Relaxed structures: ZnGeP2

A uniaxial stress strained ZnGeP2 along [110]. Positive strain is tensile. The atoms and the rest of the lattice relaxed, so that the only stress is the imposed one.

ZnGeP2 (I-42d), +1% uniaxial strain along [110], relaxed in HSE06 (VASP):
{"group": "Fdd2", "cell": {"a": 7.737, "b": 7.814, "c": 10.691}, "sites": [["Ge", "8a", 0, 0, 0.7503], ["P", "16b", 0.004, 0.2458, 0.8746], ["Zn", "8a", 0, 0, 0.2504]]}

ZnGeP2 (I-42d), +1% uniaxial strain along [110], relaxed in PBEsol (GPAW):
{"group": "Fdd2", "cell": {"a": 7.68, "b": 7.758, "c": 10.677}, "sites": [["Ge", "8a", 0, 0, 0.7503], ["P", "16b", 0.0006, 0.2492, 0.8746], ["Zn", "8a", 0, 0, 0.2504]]}

ZnGeP2 (I-42d), +1% uniaxial strain along [110], relaxed in r2SCAN (VASP):
{"group": "Fdd2", "cell": {"a": 7.699, "b": 7.776, "c": 10.679}, "sites": [["Ge", "8a", 0, 0, 0.7503], ["P", "16b", 0.0023, 0.2475, 0.8747], ["Zn", "8a", 0, 0, 0.2504]]}

ZnGeP2 (I-42d), +2% uniaxial strain along [110], relaxed in HSE06 (VASP):
{"group": "Fdd2", "cell": {"a": 7.736, "b": 7.892, "c": 10.641}, "sites": [["Ge", "8a", 0, 0, 0.7506], ["P", "16b", 0.0041, 0.2454, 0.8743], ["Zn", "8a", 0, 0, 0.2507]]}

ZnGeP2 (I-42d), +2% uniaxial strain along [110], relaxed in PBEsol (GPAW):
{"group": "Fdd2", "cell": {"a": 7.68, "b": 7.835, "c": 10.626}, "sites": [["Ge", "8a", 0, 0, 0.7506], ["P", "16b", 0.0007, 0.2489, 0.8743], ["Zn", "8a", 0, 0, 0.2508]]}

ZnGeP2 (I-42d), +2% uniaxial strain along [110], relaxed in r2SCAN (VASP):
{"group": "Fdd2", "cell": {"a": 7.7, "b": 7.853, "c": 10.631}, "sites": [["Ge", "8a", 0, 0, 0.7506], ["P", "16b", 0.0024, 0.2472, 0.8743], ["Zn", "8a", 0, 0, 0.2507]]}

ZnGeP2 (I-42d), +3% uniaxial strain along [110], relaxed in HSE06 (VASP):
{"group": "Fdd2", "cell": {"a": 7.736, "b": 7.969, "c": 10.591}, "sites": [["Ge", "8a", 0, 0, 0.751], ["P", "16b", 0.0042, 0.2451, 0.874], ["Zn", "8a", 0, 0, 0.251]]}

ZnGeP2 (I-42d), +3% uniaxial strain along [110], relaxed in PBEsol (GPAW):
{"group": "Fdd2", "cell": {"a": 7.68, "b": 7.911, "c": 10.575}, "sites": [["Ge", "8a", 0, 0, 0.751], ["P", "16b", 0.0008, 0.2486, 0.8739], ["Zn", "8a", 0, 0, 0.2512]]}

ZnGeP2 (I-42d), +3% uniaxial strain along [110], relaxed in r2SCAN (VASP):
{"group": "Fdd2", "cell": {"a": 7.7, "b": 7.93, "c": 10.582}, "sites": [["Ge", "8a", 0, 0, 0.751], ["P", "16b", 0.0025, 0.2469, 0.874], ["Zn", "8a", 0, 0, 0.251]]}

ZnGeP2 (I-42d), +3% uniaxial strain along [110], other dimensions held, relaxed in HSE06 (VASP):
{"group": "Fdd2", "cell": {"a": 7.737, "b": 7.969, "c": 10.738}, "sites": [["Ge", "8a", 0, 0, 0.751], ["P", "16b", 0.0043, 0.245, 0.8741], ["Zn", "8a", 0, 0, 0.2509]]}

ZnGeP2 (I-42d), +3% uniaxial strain along [110], other dimensions held, relaxed in PBEsol (GPAW):
{"group": "Fdd2", "cell": {"a": 7.681, "b": 7.911, "c": 10.727}, "sites": [["Ge", "8a", 0, 0, 0.7509], ["P", "16b", 0.0008, 0.2486, 0.874], ["Zn", "8a", 0, 0, 0.2511]]}

ZnGeP2 (I-42d), +3% uniaxial strain along [110], other dimensions held, relaxed in r2SCAN (VASP):
{"group": "Fdd2", "cell": {"a": 7.699, "b": 7.93, "c": 10.725}, "sites": [["Ge", "8a", 0, 0, 0.7509], ["P", "16b", 0.0025, 0.2469, 0.8741], ["Zn", "8a", 0, 0, 0.2509]]}
